Relaxed structures: NaCl

A uniaxial stress strained NaCl along [110]. Positive strain is tensile. The atoms and the rest of the lattice relaxed, so that the only stress is the imposed one.

NaCl (Fm-3m), relaxed in PBEsol (VASP):
{"group": "Fm-3m", "cell": {"a": 5.595}, "sites": [["Cl", "4b", 0, 0, 0.5], ["Na", "4a", 0, 0, 0]]}

NaCl (Fm-3m), relaxed in PBE+D3(BJ) (CP2K):
{"group": "Fm-3m", "cell": {"a": 5.61}, "sites": [["Cl", "4b", 0, 0, 0.5], ["Na", "4a", 0, 0, 0]]}

NaCl (Fm-3m), -1.6% uniaxial strain along [110], relaxed in PBEsol (VASP):
{"group": "Immm", "cell": {"a": 3.893, "b": 3.986, "c": 5.604}, "sites": [["Cl", "2c", 0, 0, 0.5], ["Na", "2a", 0, 0, 0]]}

NaCl (Fm-3m), -0.8% uniaxial strain along [110], relaxed in PBEsol (VASP):
{"group": "Immm", "cell": {"a": 3.924, "b": 3.971, "c": 5.599}, "sites": [["Cl", "2c", 0, 0, 0.5], ["Na", "2a", 0, 0, 0]]}

NaCl (Fm-3m), -0.8% uniaxial strain along [110], relaxed in PBE+D3(BJ) (CP2K):
{"group": "Immm", "cell": {"a": 3.935, "b": 3.982, "c": 5.613}, "sites": [["Cl", "2c", 0, 0, 0.5], ["Na", "2a", 0, 0, 0]]}

NaCl (Fm-3m), +0.8% uniaxial strain along [110], relaxed in PBEsol (VASP):
{"group": "Immm", "cell": {"a": 3.942, "b": 3.988, "c": 5.589}, "sites": [["Cl", "2c", 0, 0, 0.5], ["Na", "2a", 0, 0, 0]]}

NaCl (Fm-3m), +0.8% uniaxial strain along [110], relaxed in PBE+D3(BJ) (CP2K):
{"group": "Immm", "cell": {"a": 3.952, "b": 3.998, "c": 5.606}, "sites": [["Cl", "2c", 0, 0, 0.5], ["Na", "2a", 0, 0, 0]]}

NaCl (Fm-3m), +1.6% uniaxial strain along [110], relaxed in PBEsol (VASP):
{"group": "Immm", "cell": {"a": 3.928, "b": 4.019, "c": 5.584}, "sites": [["Cl", "2c", 0, 0, 0.5], ["Na", "2a", 0, 0, 0]]}

NaCl (Fm-3m), +1.6% uniaxial strain along [110], relaxed in PBE+D3(BJ) (CP2K):
{"group": "Immm", "cell": {"a": 3.938, "b": 4.03, "c": 5.602}, "sites": [["Cl", "2c", 0, 0, 0.5], ["Na", "2a", 0, 0, 0]]}

NaCl (Fm-3m), +1.6% uniaxial strain along [110], other dimensions held, relaxed in PBEsol (VASP):
{"group": "Immm", "cell": {"a": 3.956, "b": 4.019, "c": 5.595}, "sites": [["Cl", "2c", 0, 0, 0.5], ["Na", "2a", 0, 0, 0]]}

NaCl (Fm-3m), +1.6% uniaxial strain along [110], other dimensions held, relaxed in PBE+D3(BJ) (CP2K):
{"group": "Immm", "cell": {"a": 3.967, "b": 4.03, "c": 5.61}, "sites": [["Cl", "2c", 0, 0, 0.5], ["Na", "2a", 0, 0, 0]]}
